Crystal record: Ba2CuFeO3S (P4/nmm)

Ba2CuFeO3S was derived from Sr2CuFeO3S (P4/nmm) by replacing Sr by Ba.

How was it computed?
VASP relaxed the cell in PBEsol, with PBE PAW potentials (O, S, Fe, Cu, Ba_sv_GW), a 520 eV cutoff, Gaussian smearing of 0.1 eV. That geometry also served for r2SCAN (GPAW). A copy was also relaxed with the machine-learned potential MACE-MPA-0.

Computing times, on virtual CPUs of a shared Intel Xeon server
Method | k-points | One run
PBEsol (VASP) | 9×9×2 | not given
r2SCAN (GPAW) | 9×9×2 | 24 min on 8 CPUs
HSE06 (VASP) | 5×5×1 | not given
MACE-MPA-0 | n/a | under 1 s on 1 CPU
PBEsol+DMFT (w2dynamics) | 10×10×2 | not given
One run is the wall time to compute the 16-atom cell from scratch, at fixed geometry with those k-points, plus any analysis of its bands, orbitals and charges, which differs between methods. DMFT's k-points and times are for primitive cells, which can have fewer atoms, and one run covers its bands and all the iterations of its loop.

The formation energy's elemental references include the S8 molecule. Bulk Ba2CuFeO3S was computed with parallel spins. At its relaxed geometry under PBEsol, one antiparallel start ends within 15 meV per magnetic atom, so the true order is left open.

Where are the atoms?
The crystal is tetragonal (P4/nmm). Its primitive cell in POSCAR format:
Ba2CuFeO3S
1.0
3.9535 0 0
0 3.9535 0
0 0 16.3175
O S Fe Cu Ba
6 2 2 2 4
Direct
0.5 0 0.5758
0 0.5 0.4242
0 0 0.2886
0.5 0.5 0.7114
0.5 0.5 0.2886
0 0 0.7114
0.5 0 0.919
0 0.5 0.081
0.5 0 0.6922
0 0.5 0.3078
0 0 0
0.5 0.5 0
0.5 0 0.1791
0 0.5 0.8209
0.5 0 0.4098
0 0.5 0.5902

What is known of its stability?
At 0 K, MACE-MPA-0 finds it unstable, with imaginary vibration in a supercell of 64 atoms (down to 61i cm⁻¹).

What does the calculation predict?
Property | Method and value
Formation energy (eV/atom) | PBEsol gives −1.849
Spin moment per atom (μB) | PBEsol gives 0.56, r2SCAN gives 0.61
Volume per atom (Å³) | PBEsol gives 15.94, MACE-MPA-0 gives 16.92
Bulk modulus (GPa) | MACE-MPA-0 gives 84

It has no band gap in PBEsol, and the states at the Fermi level are mainly Fe d. Dynamical mean-field theory (PBEsol+DMFT in w2dynamics; U = 7.2 eV and J = 0.82 eV on Fe d; a static U of 8 eV on O p and 3 eV on S p) describes the paramagnet at 600 K. Such results depend on U and J, and a gap is typically 0.6 eV off. The paramagnet is an insulator, whose states are 11% Fe d just below the gap and 19% just above. It has a gap of about 2.3 eV and unscreened d moments of up to 4.7 μB.